Relaxed structures: C

The amount of Li in a sheet of pure C was varied, by putting it in place of one C atom in cells of 72, 48 and 32 atoms. In each cell the atoms and the in-plane lattice relaxed.

Li substituting for C in a sheet of C, 1.39% Li, spin-polarized, relaxed in r2SCAN (our DFT code):
72
Lattice="14.7484 -0.0038 0 -7.3709 12.7744 0 0 0 13" pbc="T T F"
C 6.768 0.352 6.447
C 9.221 0.351 6.411
C 11.674 0.35 6.447
C 9.221 1.769 6.417
C 7.992 2.48 6.426
C 10.451 2.479 6.426
C 7.994 3.899 6.423
C 10.45 3.899 6.423
C -0.613 4.614 6.447
C 4.309 4.613 6.447
C 6.764 4.608 6.426
C 9.222 4.608 6.418
C 11.68 4.606 6.426
C -3.067 6.031 6.417
C -0.61 6.032 6.414
C 1.848 6.032 6.416
C 4.307 6.03 6.414
C 6.764 6.028 6.417
C 9.222 6.026 6.423
C -1.839 6.739 6.411
C 0.62 6.74 6.402
C 3.077 6.74 6.402
C 5.536 6.737 6.411
C 7.994 6.738 6.426
C 10.451 6.737 6.426
C -1.837 8.157 6.414
C 0.621 8.158 6.39
C 3.077 8.158 6.39
C 5.534 8.155 6.414
C -3.065 8.864 6.447
C -0.608 8.867 6.402
C 1.849 8.867 6.386
C 4.306 8.866 6.402
C 6.763 8.862 6.447
C -0.606 10.286 6.416
C 1.849 10.286 6.39
C 4.305 10.284 6.416
C 0.622 10.995 6.402
C 3.077 10.995 6.402
C 0.623 12.415 6.414
C 3.077 12.414 6.414
C 6.766 1.77 6.454
C 11.676 1.769 6.454
C 5.53 2.478 6.493
C 12.913 2.476 6.493
C -1.841 3.904 6.454
C 0.617 3.909 6.491
C 3.079 3.908 6.491
C 5.536 3.902 6.454
C 1.848 4.614 6.466
C -4.295 8.157 6.454
C 7.992 8.153 6.454
C 9.223 8.871 6.493
C -3.06 10.282 6.491
C 6.759 10.279 6.491
C -1.834 10.995 6.466
C 5.533 10.993 6.466
C -1.829 12.414 6.491
C 5.529 12.412 6.491
C 4.307 0.345 6.596
C 14.135 0.342 6.596
C -0.621 1.778 6.576
C 4.315 1.777 6.576
C 0.623 2.486 6.596
C 3.072 2.486 6.596
C -5.525 10.277 6.576
C -4.289 10.999 6.596
C 7.988 10.996 6.596
C 1.847 1.836 6.725
C -6.809 12.385 6.725
C -4.239 12.384 6.725
Li 1.847 0.352 8.174

Li substituting for C in a sheet of C, 1.39% Li, spin-polarized, relaxed in PBE (GPAW):
72
Lattice="14.8024 -0.0039 0 -7.3978 12.8211 0 0 0 13" pbc="T T F"
C 6.791 0.353 6.445
C 9.255 0.352 6.402
C 11.718 0.352 6.445
C 9.255 1.775 6.409
C 8.021 2.489 6.418
C 10.49 2.488 6.418
C 8.023 3.914 6.414
C 10.488 3.913 6.414
C -0.615 4.63 6.445
C 4.324 4.629 6.445
C 6.788 4.625 6.418
C 9.256 4.625 6.408
C 11.723 4.623 6.418
C 9.256 6.048 6.414
C -3.078 6.053 6.409
C -0.612 6.053 6.406
C 1.855 6.053 6.41
C 4.322 6.052 6.406
C 6.788 6.05 6.409
C -1.846 6.764 6.402
C 0.622 6.764 6.393
C 3.089 6.764 6.393
C 5.556 6.762 6.402
C 8.023 6.762 6.418
C 10.489 6.762 6.418
C -1.844 8.188 6.406
C 0.623 8.188 6.379
C 3.088 8.188 6.379
C 5.555 8.186 6.406
C -3.077 8.897 6.445
C -0.611 8.9 6.393
C 1.856 8.9 6.375
C 4.322 8.899 6.393
C 6.789 8.895 6.445
C -0.609 10.324 6.41
C 1.856 10.323 6.379
C 4.321 10.322 6.41
C 0.623 11.036 6.393
C 3.089 11.035 6.393
C 0.625 12.46 6.406
C 3.089 12.46 6.406
C 6.791 1.777 6.451
C 11.719 1.775 6.451
C 5.551 2.487 6.494
C 12.96 2.485 6.494
C -1.848 3.918 6.451
C 0.619 3.922 6.496
C 3.09 3.921 6.496
C 5.556 3.916 6.451
C 1.855 4.63 6.468
C -4.311 8.187 6.451
C 8.022 8.183 6.451
C 9.257 8.902 6.494
C -3.073 10.321 6.496
C 6.785 10.318 6.496
C -1.841 11.036 6.468
C 5.554 11.034 6.468
C -1.837 12.459 6.496
C 5.55 12.458 6.496
C 4.321 0.348 6.613
C 14.188 0.345 6.613
C -0.624 1.785 6.589
C 4.331 1.783 6.589
C 0.624 2.494 6.613
C 3.084 2.493 6.613
C -5.545 10.314 6.589
C -4.307 11.04 6.613
C 8.019 11.036 6.613
C 1.854 1.845 6.761
C -6.836 12.429 6.761
C -4.253 12.429 6.761
Li 1.853 0.354 8.217

Li substituting for C in a sheet of C, 1.39% Li, spin-polarized, relaxed in r2SCAN+rVV10 (our DFT code):
72
Lattice="14.7446 -0.0038 0 -7.369 12.7712 0 0 0 13" pbc="T T F"
C 6.766 0.351 6.447
C 9.219 0.351 6.41
C 11.671 0.35 6.447
C 9.219 1.768 6.417
C 7.99 2.479 6.426
C 10.449 2.478 6.426
C 7.992 3.898 6.422
C 10.447 3.898 6.422
C -0.613 4.613 6.447
C 4.308 4.612 6.447
C 6.762 4.607 6.426
C 9.22 4.607 6.418
C 11.678 4.605 6.426
C -3.066 6.029 6.417
C -0.61 6.03 6.413
C 1.848 6.03 6.415
C 4.305 6.029 6.413
C 6.762 6.027 6.417
C 9.22 6.024 6.422
C -1.838 6.738 6.41
C 0.619 6.738 6.401
C 3.076 6.738 6.401
C 5.534 6.736 6.41
C 7.992 6.736 6.426
C 10.449 6.735 6.426
C -1.836 8.155 6.413
C 0.62 8.156 6.389
C 3.076 8.156 6.389
C 5.533 8.153 6.413
C -3.065 8.862 6.447
C -0.608 8.865 6.401
C 1.848 8.865 6.385
C 4.305 8.864 6.401
C 6.762 8.86 6.447
C -0.606 10.283 6.415
C 1.849 10.283 6.389
C 4.304 10.282 6.415
C 0.621 10.993 6.401
C 3.077 10.992 6.401
C 0.623 12.412 6.413
C 3.076 12.411 6.413
C 6.765 1.77 6.454
C 11.673 1.768 6.454
C 5.529 2.477 6.493
C 12.91 2.475 6.493
C -1.84 3.903 6.454
C 0.617 3.908 6.492
C 3.078 3.907 6.492
C 5.535 3.901 6.454
C 1.847 4.613 6.466
C -4.294 8.155 6.454
C 7.99 8.151 6.454
C 9.221 8.868 6.493
C -3.06 10.28 6.492
C 6.758 10.277 6.492
C -1.834 10.992 6.466
C 5.532 10.99 6.466
C -1.829 12.411 6.492
C 5.528 12.409 6.492
C 4.305 0.345 6.597
C 14.132 0.343 6.597
C -0.621 1.777 6.578
C 4.314 1.776 6.578
C 0.623 2.485 6.597
C 3.071 2.485 6.597
C -5.523 10.274 6.578
C -4.288 10.997 6.597
C 7.986 10.994 6.597
C 1.847 1.834 6.727
C -6.806 12.383 6.727
C -4.24 12.382 6.727
Li 1.846 0.352 8.181

Li substituting for C in a sheet of C, 2.08% Li, spin-polarized, relaxed in r2SCAN (our DFT code):
48
Lattice="-11.0683 -2.1287 0 3.6851 -10.6517 0 0 0 13" pbc="T T F"
Li -5.543 -12.423 4.88
C -5.542 -10.94 6.329
C -10.513 -2.513 6.329
C -7.946 -2.512 6.333
C -3.074 -10.998 6.474
C 1.828 -11.007 6.541
C -6.768 -10.289 6.451
C -4.317 -10.29 6.456
C -1.859 -10.296 6.545
C 3.065 -10.3 6.451
C -6.773 -8.865 6.541
C 3.057 -8.868 6.466
C 1.84 -8.166 6.538
C -9.23 -6.025 6.545
C -9.229 -4.622 6.474
C -7.994 -3.899 6.457
C -6.769 -1.778 6.457
C 0.604 -1.77 6.456
C -0.624 -11.005 6.57
C 0.601 -10.293 6.567
C -4.309 -8.866 6.55
C -1.851 -8.871 6.578
C 0.606 -8.873 6.565
C -8.004 -8.158 6.567
C -5.541 -8.16 6.565
C -3.079 -8.16 6.589
C -0.622 -8.165 6.59
C -8 -6.742 6.57
C -5.539 -6.742 6.596
C -3.08 -6.742 6.614
C -0.623 -6.742 6.602
C 1.836 -6.743 6.565
C -6.768 -6.035 6.58
C -4.309 -6.033 6.613
C -1.849 -6.034 6.616
C 0.61 -6.033 6.59
C -6.764 -4.617 6.552
C -4.308 -4.614 6.61
C -1.851 -4.615 6.614
C 0.608 -4.615 6.578
C -5.536 -3.904 6.573
C -3.079 -3.904 6.613
C -0.622 -3.907 6.589
C -5.532 -2.485 6.552
C -3.079 -2.484 6.596
C -0.625 -2.489 6.55
C -4.306 -1.773 6.58
C -1.852 -1.774 6.565

Li substituting for C in a sheet of C, 2.08% Li, spin-polarized, relaxed in PBE (GPAW):
48
Lattice="-11.1079 -2.1362 0 3.6983 -10.6898 0 0 0 13" pbc="T T F"
Li -9.257 -1.78 4.852
C -5.562 -10.978 6.303
C -10.551 -2.522 6.303
C -7.973 -2.522 6.309
C -6.793 -10.328 6.442
C -4.332 -10.328 6.449
C 3.077 -10.335 6.442
C 0.608 -1.777 6.449
C -3.085 -11.037 6.471
C 1.836 -11.046 6.541
C -1.865 -10.333 6.548
C -6.797 -8.897 6.541
C 3.068 -8.9 6.462
C 1.847 -8.195 6.54
C -9.263 -6.048 6.548
C -9.262 -4.639 6.471
C -8.024 -3.913 6.45
C -6.794 -1.783 6.45
C -0.625 -11.043 6.574
C 0.604 -10.33 6.571
C -4.325 -8.899 6.551
C -1.858 -8.903 6.584
C 0.608 -8.904 6.571
C -8.033 -8.188 6.571
C -5.561 -8.19 6.567
C -3.09 -8.19 6.595
C -0.624 -8.194 6.598
C -8.028 -6.766 6.574
C -5.559 -6.766 6.602
C -3.092 -6.766 6.623
C -0.626 -6.766 6.612
C 1.843 -6.767 6.571
C -6.793 -6.056 6.584
C -4.325 -6.054 6.621
C -1.856 -6.056 6.625
C 0.612 -6.055 6.598
C -6.789 -4.632 6.552
C -4.325 -4.63 6.617
C -1.858 -4.63 6.623
C 0.61 -4.632 6.584
C -5.557 -3.918 6.575
C -3.091 -3.918 6.621
C -0.623 -3.92 6.595
C -5.553 -2.493 6.552
C -3.09 -2.493 6.602
C -0.627 -2.496 6.551
C -4.322 -1.778 6.584
C -1.858 -1.78 6.567

Li substituting for C in a sheet of C, 2.08% Li, spin-polarized, relaxed in r2SCAN+rVV10 (our DFT code):
48
Lattice="-11.0649 -2.128 0 3.684 -10.6484 0 0 0 13" pbc="T T F"
Li -5.541 -12.42 4.877
C -5.541 -10.939 6.328
C -10.508 -2.511 6.328
C -7.945 -2.511 6.332
C -3.073 -10.995 6.474
C 1.828 -11.003 6.541
C -6.766 -10.287 6.45
C -4.316 -10.287 6.456
C -1.858 -10.293 6.545
C 3.065 -10.296 6.45
C -6.771 -8.862 6.541
C 3.056 -8.866 6.466
C 1.84 -8.163 6.538
C -9.227 -6.024 6.545
C -9.226 -4.62 6.474
C -7.992 -3.897 6.457
C -6.767 -1.777 6.457
C 0.604 -1.769 6.456
C -0.623 -11.001 6.57
C 0.601 -10.29 6.567
C -4.308 -8.864 6.551
C -1.851 -8.869 6.578
C 0.605 -8.87 6.565
C -8.001 -8.156 6.567
C -5.539 -8.158 6.565
C -3.078 -8.158 6.589
C -0.622 -8.162 6.59
C -7.997 -6.74 6.57
C -5.537 -6.74 6.597
C -3.079 -6.74 6.615
C -0.623 -6.74 6.603
C 1.836 -6.741 6.565
C -6.766 -6.033 6.581
C -4.308 -6.031 6.614
C -1.849 -6.032 6.616
C 0.609 -6.031 6.59
C -6.762 -4.615 6.552
C -4.307 -4.612 6.61
C -1.851 -4.613 6.615
C 0.608 -4.614 6.578
C -5.535 -3.903 6.573
C -3.078 -3.903 6.614
C -0.621 -3.906 6.589
C -5.531 -2.484 6.552
C -3.078 -2.484 6.597
C -0.625 -2.487 6.551
C -4.305 -1.772 6.581
C -1.851 -1.774 6.565

Li substituting for C in a sheet of C, 3.12% Li, spin-polarized, relaxed in r2SCAN (our DFT code):
32
Lattice="9.863 -0.0026 0 -4.9293 8.5429 0 0 0 13" pbc="T T F"
C 6.775 0.353 6.418
C 6.775 1.773 6.429
C 5.539 2.486 6.436
C 8.012 2.485 6.436
C -1.851 3.915 6.429
C 0.61 3.922 6.423
C 3.079 3.922 6.423
C 5.54 3.913 6.429
C -0.621 4.625 6.418
C 1.845 4.628 6.411
C 4.311 4.623 6.418
C 6.776 4.627 6.436
C -0.613 6.043 6.423
C 1.845 6.048 6.401
C 4.303 6.041 6.423
C 0.615 6.758 6.411
C 3.075 6.758 6.411
C 0.622 8.18 6.423
C 3.069 8.179 6.423
C 4.315 0.344 6.476
C 9.235 0.343 6.476
C -0.628 1.781 6.471
C 4.316 1.78 6.471
C 0.616 2.498 6.476
C 3.072 2.498 6.476
C -3.087 6.042 6.471
C -1.843 6.76 6.476
C 5.533 6.758 6.476
C 1.844 1.849 6.55
C -4.381 8.149 6.55
C -1.791 8.148 6.55
Li 1.844 0.353 7.98

Li substituting for C in a sheet of C, 3.12% Li, spin-polarized, relaxed in PBE (GPAW):
32
Lattice="9.8934 -0.0026 0 -4.9445 8.5692 0 0 0 13" pbc="T T F"
C 6.796 0.355 6.399
C 6.796 1.779 6.416
C 5.556 2.493 6.427
C 8.037 2.493 6.427
C -1.858 3.927 6.416
C 0.612 3.932 6.408
C 3.088 3.932 6.408
C 5.558 3.925 6.416
C -0.625 4.638 6.399
C 1.85 4.641 6.391
C 4.325 4.637 6.399
C 6.797 4.642 6.427
C -0.617 6.063 6.408
C 1.851 6.066 6.377
C 4.318 6.061 6.408
C 0.616 6.78 6.391
C 3.085 6.779 6.391
C 0.621 8.206 6.408
C 3.081 8.205 6.408
C 4.326 0.347 6.488
C 9.266 0.345 6.488
C -0.631 1.787 6.478
C 4.33 1.786 6.478
C 0.618 2.503 6.488
C 3.082 2.503 6.488
C -3.096 6.059 6.478
C -1.851 6.782 6.488
C 5.553 6.78 6.488
C 1.85 1.854 6.603
C -4.394 8.174 6.603
C -1.797 8.174 6.603
Li 1.849 0.355 8.027

Li substituting for C in a sheet of C, 3.12% Li, spin-polarized, relaxed in PBEsol (VASP) (doubtful):
32
Lattice="9.8523 -0.0026 0 -4.9239 8.5336 0 0 0 13" pbc="T T F"
C 6.768 0.356 6.42
C 6.768 1.774 6.421
C 5.536 2.485 6.426
C 8.001 2.484 6.426
C -1.852 3.909 6.421
C 0.611 3.911 6.429
C 3.073 3.91 6.429
C 5.537 3.907 6.421
C -0.625 4.618 6.42
C 1.843 4.619 6.422
C 4.31 4.616 6.42
C 6.769 4.619 6.426
C -0.618 6.041 6.429
C 1.843 6.041 6.413
C 4.304 6.04 6.429
C 0.612 6.753 6.422
C 3.075 6.752 6.422
C 0.614 8.173 6.429
C 3.074 8.173 6.429
C 4.296 0.355 6.468
C 9.24 0.354 6.468
C -0.633 1.782 6.453
C 1.842 1.821 6.548
C 4.316 1.781 6.453
C 0.613 2.478 6.468
C 3.071 2.477 6.468
C -3.083 6.029 6.453
C -1.858 6.76 6.468
C 5.544 6.758 6.468
C -4.354 8.153 6.548
C -1.812 8.153 6.548
Li 1.841 0.353 8.061

Li substituting for C in a sheet of C, 3.12% Li, spin-polarized, relaxed in r2SCAN+rVV10 (our DFT code):
32
Lattice="9.86 -0.0026 0 -4.9278 8.5403 0 0 0 13" pbc="T T F"
C 6.773 0.352 6.418
C 6.773 1.772 6.429
C 5.537 2.485 6.436
C 8.01 2.484 6.436
C -1.851 3.914 6.429
C 0.61 3.921 6.423
C 3.077 3.92 6.423
C 5.539 3.912 6.429
C -0.621 4.623 6.418
C 1.844 4.626 6.412
C 4.309 4.622 6.418
C 6.774 4.626 6.436
C -0.613 6.041 6.423
C 1.844 6.046 6.402
C 4.302 6.04 6.423
C 0.615 6.756 6.412
C 3.074 6.756 6.412
C 0.621 8.177 6.423
C 3.069 8.177 6.423
C 4.313 0.344 6.476
C 9.233 0.342 6.476
C -0.628 1.781 6.47
C 1.843 1.846 6.549
C 4.315 1.78 6.47
C 0.616 2.497 6.476
C 3.071 2.497 6.476
C -3.086 6.04 6.47
C -1.843 6.759 6.476
C 5.532 6.757 6.476
C -4.378 8.148 6.549
C -1.792 8.147 6.549
Li 1.843 0.353 7.982
